Relaxed structures: ZrSiS

In ZrSiS, every S atom was replaced by O, Se or Te. Each began in the structure of ZrSiS, and the atoms and the lattice relaxed within its symmetry.

ZrSiS (P4/nmm), relaxed in optB88-vdW (CP2K):
{"group": "P4/nmm", "origin": 2, "cell": {"a": 3.564, "c": 8.117}, "sites": [["S", "2c", 0.25, 0.25, 0.3788], ["Si", "2a", 0.25, 0.75, 0], ["Zr", "2c", 0.25, 0.25, 0.73]]}

ZrSiO (P4/nmm), relaxed in PBE (VASP):
{"group": "P4/nmm", "origin": 2, "cell": {"a": 3.313, "c": 7.325}, "sites": [["O", "2c", 0.25, 0.25, 0.3894], ["Si", "2a", 0.25, 0.75, 0], ["Zr", "2c", 0.25, 0.25, 0.6907]]}

ZrSiSe (P4/nmm), relaxed in PBE (VASP):
{"group": "P4/nmm", "origin": 2, "cell": {"a": 3.611, "c": 8.667}, "sites": [["Se", "2c", 0.25, 0.25, 0.3717], ["Si", "2a", 0.25, 0.75, 0], ["Zr", "2c", 0.25, 0.25, 0.7507]]}

ZrSiTe (P4/nmm), relaxed in optB88-vdW (CP2K):
{"group": "P4/nmm", "origin": 2, "cell": {"a": 3.717, "c": 10.069}, "sites": [["Si", "2a", 0.25, 0.75, 0], ["Te", "2c", 0.25, 0.25, 0.3483], ["Zr", "2c", 0.25, 0.25, 0.7883]]}

ZrSiSe (P4/nmm), held on the lattice of ZrSiS, relaxed in PBE (VASP):
{"group": "P4/nmm", "origin": 2, "cell": {"a": 3.557, "c": 8.119}, "sites": [["Se", "2c", 0.25, 0.25, 0.3811], ["Si", "2a", 0.25, 0.75, 0], ["Zr", "2c", 0.25, 0.25, 0.7407]]}
